Relaxed structures: Ga3Al3As5Sb

The amount of Ge in Ga3Al3As5Sb was varied, by putting it in place of one Ga atom (site 3 of 3) in cells of 36 and 24 atoms. In each cell the atoms and the lattice relaxed.

Ga3Al3As5Sb (P3m1), relaxed in r2SCAN (GPAW):
{"group": "P3m1", "cell": {"a": 4.062, "c": 20.101}, "sites": [["Al", "1b", "1/3", "2/3", 0.6682], ["Al", "1c", "2/3", "1/3", 0.1575], ["Al", "1c", "2/3", "1/3", 0.8313], ["As", "1b", "1/3", "2/3", 0.5453], ["As", "1b", "1/3", "2/3", 0.871], ["As", "1c", "2/3", "1/3", 0.0348], ["As", "1c", "2/3", "1/3", 0.3816], ["As", "1c", "2/3", "1/3", 0.7083], ["Ga", "1b", "1/3", "2/3", 0.3413], ["Ga", "1b", "1/3", "2/3", 0.994], ["Ga", "1c", "2/3", "1/3", 0.5045], ["Sb", "1b", "1/3", "2/3", 0.21]]}

Ge substituting for Ga (site 3 of 3) in Ga3Al3As5Sb (P3m1), 11.1% Ge, spin-polarized, relaxed in PBE (GPAW):
{"group": "P31m", "cell": {"a": 7.138, "c": 20.362}, "sites": [["Al", "1a", 0, 0, 0.6688], ["Al", "2b", "1/3", "2/3", 0.6692], ["Al", "3c", 0, 0.6647, 0.1566], ["Al", "3c", 0, 0.667, 0.8311], ["As", "1a", 0, 0, 0.546], ["As", "1a", 0, 0, 0.8706], ["As", "2b", "1/3", "2/3", 0.5465], ["As", "2b", "1/3", "2/3", 0.8702], ["As", "3c", 0, 0.6611, 0.3826], ["As", "3c", 0, 0.6662, 0.0345], ["As", "3c", 0, 0.6668, 0.7084], ["Ga", "1a", 0, 0, 0.9941], ["Ga", "2b", "1/3", "2/3", 0.3399], ["Ga", "2b", "1/3", "2/3", 0.9936], ["Ga", "3c", 0, 0.666, 0.5065], ["Ge", "1a", 0, 0, 0.3417], ["Sb", "1a", 0, 0, 0.2072], ["Sb", "2b", "1/3", "2/3", 0.2088]]}

Ge substituting for Ga (site 3 of 3) in Ga3Al3As5Sb (P3m1), 16.7% Ge, relaxed in PBE (GPAW):
24
Lattice="2.0703 -3.5859 0 -4.1407 0 0 0 0 -40.4574" pbc="T T T"
Ga -2.07 -1.195 -40.34
As -2.07 -1.195 -37.836
Al 0 -2.391 -37.044
As 0 -2.391 -34.555
Al -2.07 -1.195 -33.755
As -2.07 -1.195 -31.266
Ga 0 -2.391 -30.449
As 0 -2.391 -27.939
Ga -2.07 -1.195 -27.138
Sb -2.07 -1.195 -24.455
Al 0 -2.391 -23.424
As 0 -2.391 -20.928
Ga -2.07 -1.195 -20.121
As -2.07 -1.195 -17.599
Al 0 -2.391 -16.825
As 0 -2.391 -14.317
Al -2.07 -1.195 -13.538
As -2.07 -1.195 -11.027
Ga 0 -2.391 -10.248
As 0 -2.391 -7.706
Ge -2.07 -1.195 -6.914
Sb -2.07 -1.195 -4.218
Al 0 -2.391 -3.178
As 0 -2.391 -0.702

Ge substituting for Ga (site 3 of 3) in Ga3Al3As5Sb (P3m1), 16.7% Ge, relaxed in r2SCAN (GPAW):
24
Lattice="2.0451 -3.5423 0 -4.0903 0 0 0 0 -40.0177" pbc="T T T"
Ga -2.045 -1.181 -39.912
As -2.045 -1.181 -37.443
Al 0 -2.362 -36.653
As 0 -2.362 -34.185
Al -2.045 -1.181 -33.386
As -2.045 -1.181 -30.918
Ga 0 -2.362 -30.106
As 0 -2.362 -27.636
Ga -2.045 -1.181 -26.842
Sb -2.045 -1.181 -24.198
Al 0 -2.362 -23.162
As 0 -2.362 -20.692
Ga -2.045 -1.181 -19.896
As -2.045 -1.181 -17.413
Al 0 -2.362 -16.637
As 0 -2.362 -14.153
Al -2.045 -1.181 -13.37
As -2.045 -1.181 -10.885
Ga 0 -2.362 -10.12
As 0 -2.362 -7.622
Ge -2.045 -1.181 -6.855
Sb -2.045 -1.181 -4.196
Al 0 -2.362 -3.155
As 0 -2.362 -0.701
